Relaxed structures: CrNi3

Biaxial strain was applied to CrNi3 in the (0001) plane. Positive strain is tensile. Indices refer to the conventional cell of the ordered crystal (R-3m). On the cubic axes of the simpler crystal in which Cr and Ni aren't told apart, (0001) is of the type {111}. The atoms and the rest of the lattice relaxed, so that the only stress is the imposed one.

CrNi3 (R-3m), spin-polarized, relaxed in PBE (Quantum ESPRESSO):
{"group": "R-3m", "cell": {"a": 2.49, "c": 24.601}, "sites": [["Cr", "3a", 0, 0, 0], ["Ni", "3b", 0, 0, 0.5], ["Ni", "6c", 0, 0, 0.2506]]}

CrNi3 (R-3m), -1.2% biaxial strain in the (0001) plane, spin-polarized, relaxed in PBE (Quantum ESPRESSO):
{"group": "R-3m", "cell": {"a": 2.46, "c": 24.78}, "sites": [["Cr", "3a", 0, 0, 0], ["Ni", "3b", 0, 0, 0.5], ["Ni", "6c", 0, 0, 0.2504]]}

CrNi3 (R-3m), -2.4% biaxial strain in the (0001) plane, spin-polarized, relaxed in PBE (Quantum ESPRESSO):
{"group": "R-3m", "cell": {"a": 2.43, "c": 24.97}, "sites": [["Cr", "3a", 0, 0, 0], ["Ni", "3b", 0, 0, 0.5], ["Ni", "6c", 0, 0, 0.2504]]}

CrNi3 (R-3m), -3.6% biaxial strain in the (0001) plane, spin-polarized, relaxed in PBE (Quantum ESPRESSO):
{"group": "R-3m", "cell": {"a": 2.4, "c": 25.147}, "sites": [["Cr", "3a", 0, 0, 0], ["Ni", "3b", 0, 0, 0.5], ["Ni", "6c", 0, 0, 0.2503]]}

CrNi3 (R-3m), -3.6% biaxial strain in the (0001) plane, other dimensions held, spin-polarized, relaxed in PBE (Quantum ESPRESSO):
{"group": "R-3m", "cell": {"a": 2.4, "c": 24.6}, "sites": [["Cr", "3a", 0, 0, 0], ["Ni", "3b", 0, 0, 0.5], ["Ni", "6c", 0, 0, 0.2502]]}
